Na6FeO4 (P63mc)

The starting structure is that of Na6MnO4 (P63mc), with Mn replaced by Fe.

Method
VASP relaxed the atoms and the lattice in PBE+U, with PBE PAW potentials (O, Na_pv, Fe_pv), a 520 eV cutoff, Gaussian smearing of 0.05 eV, U = 5.3 eV on Fe d and 4×4×4 k-points along the computed cell's own vectors. r2SCAN was run once at that geometry, with no U, from the same starting spins. The spins are collinear and spin–orbit coupling is left out, so no moment has an orbital part. An atom's moment is the part within a sphere round it, so the atoms' moments needn't add up to the cell's. In a test, such moments on V to Ni lay typically 0.2 to 0.4 μB from measured ordered moments. In a test, a search of spin orders like the one below ended with antiparallel spins for three in four known antiferromagnets, and with parallel ones for seven in eight ferromagnets.

Computing times, on virtual CPUs of a shared Intel Xeon server
Method | k-points | Work | Runs | Total CPU time
PBE+U (VASP) | 4×4×4 | 1 cell of 22 atoms, relaxed | 13 | 6.6 h
r2SCAN (VASP) | 4×4×4 | 1 cell of 22 atoms, fixed geometry | 1 | 60 min
A total includes any relaxation, mostly from another method's geometry, and further runs for band edges, spin states, other properties or references, whose cells and meshes can differ.

A machine-learned potential finds that the relaxed structure, once disturbed, distorts and gains about 21 meV per atom or more. The PBE+U formation energy is against the pure elements, each relaxed by the same method but with no U on Fe. It includes the fitted corrections of Wang et al. (2021) that the Materials Project uses: −0.687 eV for each O and −2.256 eV for each Fe. In a test on known compounds, such values lay typically 0.05 eV per atom from measured enthalpies, and over 0.18 in one case of ten. It doesn't show whether the crystal is stable against other compounds.

Structure
The crystal is hexagonal (P63mc). Its 22-atom cell in extended XYZ format, in Å:
22
Lattice="7.9961 0 0 -3.9981 6.9248 0 0 0 5.8745" pbc="T T T"
O 3.998 2.308 5.349
O 0 4.617 2.411
O -1.565 5.52 5.019
O 2.433 1.405 2.082
O 3.998 4.115 2.082
O 0 2.81 5.019
O 1.565 5.52 5.019
O 5.563 1.405 2.082
Na 3.998 0.559 3.798
Na 1.515 3.742 0.861
Na 5.513 3.183 3.798
Na 2.483 3.183 3.798
Na -1.515 3.742 0.861
Na 0 6.366 0.861
Na -2.434 6.022 2.825
Na 1.564 0.903 5.762
Na 3.998 5.119 5.762
Na 6.432 0.903 5.762
Na 2.434 6.022 2.825
Na 0 1.806 2.825
Fe 3.998 2.308 1.395
Fe 0 4.617 4.332

Spin moments in μB, in the same order of atoms:
PBE+U: 0.14 −0.14 −0.15 0.15 0.15 −0.15 −0.15 0.15 0.00 0.00 0.00 0.00 0.00 0.00 0.00 0.00 0.00 0.00 0.00 0.00 4.08 −4.08
r2SCAN: 0.18 −0.18 −0.19 0.19 0.19 −0.19 −0.19 0.19 0.00 0.00 0.00 0.00 0.00 0.00 0.00 0.00 0.00 0.00 0.00 0.00 3.86 −3.86

Results
Net spin moment of the 22-atom cell: PBE+U gives 0.00 μB, r2SCAN gives 0.00 μB
Formation energy: PBE+U gives −1.437 eV/atom
Volume: PBE+U gives 14.79 Å³ per atom

In PBE+U the state given has antiparallel spins that cancel, and a gap at the computed k-points. Its spins started with sizes of 5 μB on Fe. The crystal was first relaxed from a start with parallel spins, and one other pattern of signs was then tried at that geometry. That lay 2 meV per atom of Fe below the first state, so it was relaxed in its turn and is the one given. The first had parallel spins, with a net moment of 9.50 μB for this cell. So small a difference leaves the true order open. The relaxation kept the symmetry of the atoms and their starting spins. Any distortions of under 0.02 Å were then averaged out.